Relaxed structures: Ti5Si3

One point defect at a time was put into Ti5Si3: Ti vacancy (14-fold site); B interstitial; C interstitial. The perfect cell has 32 atoms. Its lattice was held, and the atoms relaxed.

A neutral Ti vacancy (14-fold site) in Ti5Si3 (I4/mcm), 32-atom cell, relaxed in r2SCAN:
{"group": "C2/m", "cell": {"a": 9.248, "b": 11.452, "c": 9.248, "beta": 90.0}, "sites": [["Si", "4g", 0, 0.2624, 0], ["Si", "4h", 0, 0.2496, 0.5], ["Si", "4i", 0.1205, 0.5, 0.7502], ["Si", "4i", 0.1208, 0, 0.2507], ["Si", "4i", 0.2495, 0, 0.6195], ["Si", "4i", 0.2499, 0, 0.8784], ["Ti", "2b", 0, 0.5, 0], ["Ti", "2c", 0, 0, 0.5], ["Ti", "2d", 0, 0.5, 0.5], ["Ti", "8j", 0.0834, 0.1505, 0.7534], ["Ti", "8j", 0.0851, 0.35, 0.2509], ["Ti", "8j", 0.2449, 0.1505, 0.0836], ["Ti", "8j", 0.2497, 0.1504, 0.4146]]}

A neutral Ti vacancy (14-fold site) in Ti5Si3 (I4/mcm), 32-atom cell, relaxed in PBEsol:
{"group": "C2/m", "cell": {"a": 9.208, "b": 11.303, "c": 9.208, "beta": 90.0}, "sites": [["Si", "4g", 0, 0.2603, 0], ["Si", "4h", 0, 0.2502, 0.5], ["Si", "4i", 0.1191, 0, 0.2487], ["Si", "4i", 0.1199, 0.5, 0.7506], ["Si", "4i", 0.2482, 0, 0.8806], ["Si", "4i", 0.2495, 0, 0.6196], ["Ti", "2b", 0, 0.5, 0], ["Ti", "2c", 0, 0, 0.5], ["Ti", "2d", 0, 0.5, 0.5], ["Ti", "8j", 0.0841, 0.1519, 0.7523], ["Ti", "8j", 0.0858, 0.3492, 0.2498], ["Ti", "8j", 0.2468, 0.1523, 0.0846], ["Ti", "8j", 0.2491, 0.1508, 0.4144]]}

A neutral B interstitial in Ti5Si3 (I4/mcm), 32-atom cell, relaxed in r2SCAN:
33
Lattice="3.2697 3.2697 -5.7259 3.2697 3.2697 5.7259 6.5394 -6.5394 0" pbc="T T T"
Ti 6.587 0.029 -5.647
Ti 8.833 -1.365 -4.129
Ti 4.37 1.092 -4.002
Si 6.578 0.027 -2.892
Si 3.295 3.224 -2.84
Ti 4.35 -1.048 -1.754
Ti 2.187 1.062 -1.796
Ti 7.613 -2.215 -1.747
Ti 10.89 -1.122 -1.725
Ti 8.71 1.121 -1.742
Ti 5.479 2.238 -1.742
Si 7.413 -4.134 -0.078
Ti 6.533 0.038 -0.051
Si 10.628 0.843 -0.096
Si 4.114 0.92 -0.081
Ti 9.796 -3.24 -0.012
Si 5.661 -2.387 -0.042
Si 8.923 -0.85 -0.017
Si 2.426 -0.834 -0.022
Si 7.399 2.447 0.004
Si 5.687 4.131 0.017
Ti 7.503 -2.196 1.723
Ti 10.871 -1.042 1.705
Ti 2.162 1.094 1.688
Ti 8.739 1.072 1.711
Ti 5.449 2.202 1.706
Ti 4.245 -0.763 1.802
B 5.07 -2.664 1.864
Si 9.774 -3.258 2.818
Si 6.544 0.075 2.884
Ti 8.72 -1.043 3.948
Ti 4.332 1.128 4.009
Ti 3.27 3.251 5.647

A neutral B interstitial in Ti5Si3 (I4/mcm), 32-atom cell, relaxed in PBEsol:
33
Lattice="3.2555 3.2555 -5.6513 3.2555 3.2555 5.6513 6.5109 -6.5109 0" pbc="T T T"
Ti 6.561 0.03 -5.574
Ti 8.802 -1.359 -4.066
Ti 4.35 1.082 -3.94
Si 6.554 0.028 -2.846
Si 3.283 3.206 -2.803
Ti 2.174 1.053 -1.781
Ti 7.585 -2.203 -1.733
Ti 10.834 -1.112 -1.712
Ti 4.324 -1.035 -1.748
Ti 8.674 1.112 -1.715
Ti 5.461 2.229 -1.728
Si 7.385 -4.119 -0.08
Si 5.635 -2.371 -0.065
Si 10.587 0.844 -0.092
Si 4.099 0.921 -0.083
Ti 9.753 -3.225 -0.013
Si 8.879 -0.851 -0.01
Si 2.412 -0.836 -0.021
Ti 6.502 0.039 -0.044
Si 7.371 2.434 0.007
Si 5.657 4.118 0.016
Ti 7.463 -2.191 1.708
Ti 10.821 -1.039 1.692
Ti 2.156 1.088 1.673
Ti 8.704 1.067 1.701
Ti 5.424 2.194 1.691
B 5.054 -2.649 1.833
Ti 4.225 -0.758 1.784
Si 9.728 -3.246 2.78
Si 6.513 0.069 2.85
Ti 8.684 -1.043 3.885
Ti 4.311 1.125 3.952
Ti 3.256 3.239 5.579

A neutral C interstitial in Ti5Si3 (I4/mcm), 32-atom cell, relaxed in r2SCAN:
33
Lattice="3.2697 3.2697 -5.7259 3.2697 3.2697 5.7259 6.5394 -6.5394 0" pbc="T T T"
Ti 3.295 3.249 -5.638
Ti 4.37 1.123 -3.973
Ti 8.739 -1.054 -3.929
Si 9.802 -3.263 -2.79
Si 6.57 0.063 -2.84
C 4.997 -2.684 -1.76
Ti 7.523 -2.196 -1.693
Ti 10.9 -1.057 -1.667
Ti 4.33 -0.815 -1.72
Ti 2.2 1.09 -1.667
Ti 8.764 1.071 -1.686
Ti 5.48 2.193 -1.663
Ti 3.347 -3.242 -0.064
Ti 9.819 -3.248 0.044
Si 8.953 -0.851 0.047
Si 2.451 -0.84 0.04
Si 5.717 4.12 0.03
Si 7.427 -4.138 0.084
Si 5.685 -2.381 0.065
Ti 6.562 0.033 0.103
Si 10.657 0.849 0.104
Si 4.142 0.918 0.12
Si 7.447 2.432 0.054
Ti 7.641 -2.23 1.766
Ti 4.354 -1.067 1.775
Ti 10.912 -1.114 1.751
Ti 2.196 1.06 1.811
Ti 8.753 1.077 1.839
Ti 5.526 2.23 1.796
Si 6.588 -0.005 2.917
Si 3.314 3.22 2.882
Ti 4.385 1.069 4.033
Ti 8.829 -1.294 4.104

A neutral C interstitial in Ti5Si3 (I4/mcm), 32-atom cell, relaxed in PBEsol:
33
Lattice="3.2555 3.2555 -5.6513 3.2555 3.2555 5.6513 6.5109 -6.5109 0" pbc="T T T"
Ti 3.28 3.235 -5.567
Ti 8.705 -1.051 -3.865
Ti 4.346 1.12 -3.916
Si 9.755 -3.251 -2.752
Si 6.54 0.059 -2.81
C 4.983 -2.671 -1.736
Ti 7.476 -2.192 -1.68
Ti 10.85 -1.052 -1.655
Ti 4.31 -0.808 -1.703
Ti 2.19 1.083 -1.652
Ti 8.73 1.066 -1.675
Ti 5.458 2.186 -1.651
Ti 3.337 -3.226 -0.064
Ti 9.775 -3.233 0.043
Si 8.907 -0.852 0.04
Si 2.438 -0.84 0.04
Si 5.688 4.106 0.027
Si 7.399 -4.125 0.087
Si 5.657 -2.364 0.082
Ti 6.532 0.036 0.097
Si 10.614 0.849 0.104
Si 4.126 0.921 0.119
Si 7.42 2.419 0.051
Ti 10.859 -1.108 1.735
Ti 7.609 -2.221 1.751
Ti 4.331 -1.053 1.769
Ti 2.186 1.051 1.798
Ti 8.714 1.068 1.815
Ti 5.505 2.222 1.78
Si 3.301 3.204 2.843
Si 6.567 -0.004 2.875
Ti 8.797 -1.291 4.046
Ti 4.368 1.063 3.972
